Relaxed structures: TaMnRuGa

Films of TaMnRuGa with (110) faces were cut to different thicknesses. Each has the bulk's composition, and bare surfaces. The in-plane lattice was held at the bulk's, and all atoms relaxed.

The (110) surface of TaMnRuGa (F-43m), 4.3 Å film, spin-polarized, relaxed in PBEsol:
8
Lattice="6.0354 0 0 0 4.2677 0 0 0 15.1338" pbc="T T F"
Ga 0.002 2.134 6.252
Ta 2.981 2.134 6.498
Ru 1.429 0 6.645
Mn 4.641 0 6.613
Mn 1.623 2.134 8.521
Ru 4.447 2.134 8.489
Ta 5.998 0 8.636
Ga 3.02 0 8.882

The (110) surface of TaMnRuGa (F-43m), 6.4 Å film, spin-polarized, relaxed in PBEsol:
12
Lattice="6.0354 0 0 0 4.2677 0 0 0 17.2677" pbc="T T F"
Ga 0 2.134 6.309
Mn 4.589 0 6.497
Ru 1.481 0 6.581
Ta 2.94 2.134 6.563
Ta 0.026 0 8.634
Ga 3.026 0 8.634
Mn 1.565 2.134 8.634
Ru 4.525 2.134 8.634
Ru 1.481 0 10.686
Ta 2.94 2.134 10.705
Mn 4.589 0 10.771
Ga 0 2.134 10.959

The (110) surface of TaMnRuGa (F-43m), 8.5 Å film, spin-polarized, relaxed in PBEsol:
16
Lattice="6.0354 0 0 0 4.2677 0 0 0 19.4015" pbc="T T F"
Ga 6.028 2.134 6.272
Mn 4.599 0 6.513
Ta 2.894 2.134 6.544
Ru 1.441 0 6.602
Mn 1.561 2.134 8.584
Ru 4.548 2.134 8.564
Ta 0.042 0 8.706
Ga 3.028 0 8.658
Ga 0.011 2.134 10.743
Ta 3.06 2.134 10.695
Ru 1.53 0 10.837
Mn 4.578 0 10.818
Ru 4.459 2.134 12.799
Ta 5.912 0 12.858
Mn 1.581 2.134 12.888
Ga 3.011 0 13.13
